Relaxed structures: V2GaC

In V2GaC, one V atom in 16 was replaced by Li or Al. All runs used one cell of 32 atoms, in which the atoms and the lattice relaxed.

Li substituting for V in V2GaC (P63/mmc), 1 in 16, relaxed in r2SCAN (our DFT code):
{"group": "P3m1", "cell": {"a": 5.827, "c": 12.84}, "sites": [["C", "1b", "1/3", "2/3", 0.0008], ["C", "1b", "1/3", "2/3", 0.5015], ["C", "3d", 0.3335, 0.1668, 0.0003], ["C", "3d", 0.3391, 0.1695, 0.4994], ["Ga", "1a", 0, 0, 0.2501], ["Ga", "1c", "2/3", "1/3", 0.7491], ["Ga", "3d", 0.0034, 0.5017, 0.2497], ["Ga", "3d", 0.167, 0.3339, 0.7505], ["Li", "1a", 0, 0, 0.5896], ["V", "1a", 0, 0, 0.9147], ["V", "1c", "2/3", "1/3", 0.087], ["V", "1c", "2/3", "1/3", 0.4083], ["V", "3d", 0.1652, 0.3304, 0.4152], ["V", "3d", 0.1662, 0.3325, 0.0861], ["V", "3d", 0.5, 0, 0.9151], ["V", "3d", 0.503, 0.006, 0.5834]]}

Li substituting for V in V2GaC (P63/mmc), 1 in 16, relaxed in PBEsol (our DFT code):
{"group": "P3m1", "cell": {"a": 5.793, "c": 12.778}, "sites": [["C", "1b", "1/3", "2/3", 0.0008], ["C", "1b", "1/3", "2/3", 0.5011], ["C", "3d", 0.3335, 0.1668, 0.0003], ["C", "3d", 0.3373, 0.1687, 0.4998], ["Ga", "1a", 0, 0, 0.25], ["Ga", "1c", "2/3", "1/3", 0.7491], ["Ga", "3d", 0.0027, 0.5013, 0.2498], ["Ga", "3d", 0.167, 0.3341, 0.7503], ["Li", "1a", 0, 0, 0.5898], ["V", "1a", 0, 0, 0.915], ["V", "1c", "2/3", "1/3", 0.0866], ["V", "1c", "2/3", "1/3", 0.4088], ["V", "3d", 0, 0.5, 0.9152], ["V", "3d", 0.1653, 0.3307, 0.415], ["V", "3d", 0.1663, 0.3325, 0.0859], ["V", "3d", 0.5029, 0.0058, 0.5832]]}

Li substituting for V in V2GaC (P63/mmc), 1 in 16, relaxed in BEEF-vdW (VASP):
{"group": "P3m1", "cell": {"a": 5.868, "c": 12.941}, "sites": [["C", "1b", "1/3", "2/3", 0.0008], ["C", "1b", "1/3", "2/3", 0.5013], ["C", "3d", 0.3335, 0.1667, 0.0002], ["C", "3d", 0.3373, 0.1686, 0.4999], ["Ga", "1a", 0, 0, 0.25], ["Ga", "1c", "2/3", "1/3", 0.7492], ["Ga", "3d", 0.0028, 0.5014, 0.2497], ["Ga", "3d", 0.167, 0.3341, 0.7502], ["Li", "1a", 0, 0, 0.5899], ["V", "1a", 0, 0, 0.9152], ["V", "1c", "2/3", "1/3", 0.0863], ["V", "1c", "2/3", "1/3", 0.409], ["V", "3d", 0.0001, 0.5, 0.9155], ["V", "3d", 0.1653, 0.3306, 0.4154], ["V", "3d", 0.1663, 0.3325, 0.0856], ["V", "3d", 0.503, 0.0061, 0.5828]]}

Li substituting for V in V2GaC (P63/mmc), 1 in 16, relaxed in r2SCAN+rVV10 (our DFT code):
{"group": "P3m1", "cell": {"a": 5.811, "c": 12.811}, "sites": [["C", "1b", "1/3", "2/3", 0.0008], ["C", "1b", "1/3", "2/3", 0.5015], ["C", "3d", 0.3335, 0.1668, 0.0002], ["C", "3d", 0.3386, 0.1693, 0.4995], ["Ga", "1a", 0, 0, 0.2501], ["Ga", "1c", "2/3", "1/3", 0.749], ["Ga", "3d", 0.0034, 0.5017, 0.2498], ["Ga", "3d", 0.1668, 0.3335, 0.7503], ["Li", "1a", 0, 0, 0.5898], ["V", "1a", 0, 0, 0.9144], ["V", "1c", "2/3", "1/3", 0.0873], ["V", "1c", "2/3", "1/3", 0.4082], ["V", "3d", 0, 0.5, 0.9147], ["V", "3d", 0.1652, 0.3304, 0.4149], ["V", "3d", 0.1662, 0.3325, 0.0864], ["V", "3d", 0.5029, 0.0058, 0.5837]]}

Li substituting for V in V2GaC (P63/mmc), 1 in 16, relaxed in HSE06 (our DFT code):
{"group": "P3m1", "cell": {"a": 5.785, "c": 12.818}, "sites": [["C", "1b", "1/3", "2/3", 0.001], ["C", "1b", "1/3", "2/3", 0.5018], ["C", "3d", 0.3331, 0.1665, 0.0001], ["C", "3d", 0.3399, 0.17, 0.4994], ["Ga", "1a", 0, 0, 0.2501], ["Ga", "1c", "2/3", "1/3", 0.7492], ["Ga", "3d", 0.0027, 0.5013, 0.2494], ["Ga", "3d", 0.1666, 0.3332, 0.7508], ["Li", "1a", 0, 0, 0.5889], ["V", "1a", 0, 0, 0.9153], ["V", "1c", "2/3", "1/3", 0.0854], ["V", "1c", "2/3", "1/3", 0.4085], ["V", "3d", 0.0003, 0.5001, 0.9164], ["V", "3d", 0.1654, 0.3308, 0.4157], ["V", "3d", 0.1659, 0.3318, 0.0849], ["V", "3d", 0.5031, 0.0062, 0.5831]]}

Al substituting for V in V2GaC (P63/mmc), 1 in 16, relaxed in r2SCAN (our DFT code):
{"group": "P3m1", "cell": {"a": 5.833, "c": 12.841}, "sites": [["Al", "1a", 0, 0, 0.5889], ["C", "1b", "1/3", "2/3", 0.0004], ["C", "1b", "1/3", "2/3", 0.5006], ["C", "3d", 0.3333, 0.1666, 0.0004], ["C", "3d", 0.3357, 0.1679, 0.499], ["Ga", "1a", 0, 0, 0.2496], ["Ga", "1c", "2/3", "1/3", 0.7493], ["Ga", "3d", 0.0015, 0.5008, 0.2494], ["Ga", "3d", 0.1684, 0.3369, 0.7527], ["V", "1a", 0, 0, 0.9144], ["V", "1c", "2/3", "1/3", 0.0866], ["V", "1c", "2/3", "1/3", 0.4106], ["V", "3d", 0.1665, 0.3331, 0.4137], ["V", "3d", 0.1666, 0.3331, 0.0861], ["V", "3d", 0.5004, 0.0008, 0.9149], ["V", "3d", 0.5024, 0.0048, 0.5837]]}

Al substituting for V in V2GaC (P63/mmc), 1 in 16, relaxed in PBEsol (our DFT code):
{"group": "P3m1", "cell": {"a": 5.803, "c": 12.78}, "sites": [["Al", "1a", 0, 0, 0.5893], ["C", "1b", "1/3", "2/3", 0.0005], ["C", "1b", "1/3", "2/3", 0.5004], ["C", "3d", 0.3333, 0.1666, 0.0005], ["C", "3d", 0.3354, 0.1677, 0.4987], ["Ga", "1a", 0, 0, 0.2495], ["Ga", "1c", "2/3", "1/3", 0.7494], ["Ga", "3d", 0.0012, 0.5006, 0.2494], ["Ga", "3d", 0.1689, 0.3379, 0.7529], ["V", "1a", 0, 0, 0.9148], ["V", "1c", "2/3", "1/3", 0.0864], ["V", "1c", "2/3", "1/3", 0.4107], ["V", "3d", 0.1666, 0.3331, 0.086], ["V", "3d", 0.1666, 0.3332, 0.4137], ["V", "3d", 0.5004, 0.0009, 0.9152], ["V", "3d", 0.5024, 0.0047, 0.5834]]}

Al substituting for V in V2GaC (P63/mmc), 1 in 16, relaxed in BEEF-vdW (VASP):
{"group": "P3m1", "cell": {"a": 5.875, "c": 12.94}, "sites": [["Al", "1a", 0, 0, 0.5879], ["C", "1b", "1/3", "2/3", 0.0005], ["C", "1b", "1/3", "2/3", 0.5005], ["C", "3d", 0.3333, 0.1666, 0.0004], ["C", "3d", 0.3348, 0.1674, 0.499], ["Ga", "1a", 0, 0, 0.2496], ["Ga", "1c", "2/3", "1/3", 0.7494], ["Ga", "3d", 0.0011, 0.5005, 0.2495], ["Ga", "3d", 0.1684, 0.3369, 0.7526], ["V", "1a", 0, 0, 0.915], ["V", "1c", "2/3", "1/3", 0.0861], ["V", "1c", "2/3", "1/3", 0.4113], ["V", "3d", 0.1665, 0.3331, 0.0857], ["V", "3d", 0.1666, 0.3333, 0.414], ["V", "3d", 0.5004, 0.0008, 0.9153], ["V", "3d", 0.5024, 0.0047, 0.5833]]}

Al substituting for V in V2GaC (P63/mmc), 1 in 16, relaxed in r2SCAN+rVV10 (our DFT code):
{"group": "P3m1", "cell": {"a": 5.817, "c": 12.816}, "sites": [["Al", "1a", 0, 0, 0.5893], ["C", "1b", "1/3", "2/3", 0.0004], ["C", "1b", "1/3", "2/3", 0.5005], ["C", "3d", 0.3333, 0.1667, 0.0004], ["C", "3d", 0.3357, 0.1678, 0.4989], ["Ga", "1a", 0, 0, 0.2496], ["Ga", "1c", "2/3", "1/3", 0.7493], ["Ga", "3d", 0.0015, 0.5008, 0.2494], ["Ga", "3d", 0.1685, 0.3369, 0.7526], ["V", "1a", 0, 0, 0.9141], ["V", "1c", "2/3", "1/3", 0.0869], ["V", "1c", "2/3", "1/3", 0.4104], ["V", "3d", 0.1665, 0.3331, 0.4134], ["V", "3d", 0.1666, 0.3331, 0.0864], ["V", "3d", 0.5004, 0.0008, 0.9146], ["V", "3d", 0.5024, 0.0047, 0.584]]}

Al substituting for V in V2GaC (P63/mmc), 1 in 16, relaxed in HSE06 (our DFT code):
{"group": "P3m1", "cell": {"a": 5.796, "c": 12.808}, "sites": [["Al", "1a", 0, 0, 0.5881], ["C", "1b", "1/3", "2/3", 0.0006], ["C", "1b", "1/3", "2/3", 0.5007], ["C", "3d", 0.3329, 0.1665, 0.0005], ["C", "3d", 0.3363, 0.1682, 0.4986], ["Ga", "1a", 0, 0, 0.2495], ["Ga", "1c", "2/3", "1/3", 0.7495], ["Ga", "3d", 0.0012, 0.5006, 0.2493], ["Ga", "3d", 0.1687, 0.3373, 0.7532], ["V", "1a", 0, 0, 0.9152], ["V", "1c", "2/3", "1/3", 0.0854], ["V", "1c", "2/3", "1/3", 0.4102], ["V", "3d", 0.1663, 0.3327, 0.0852], ["V", "3d", 0.1666, 0.3333, 0.4144], ["V", "3d", 0.5003, 0.0007, 0.9163], ["V", "3d", 0.5028, 0.0057, 0.5827]]}
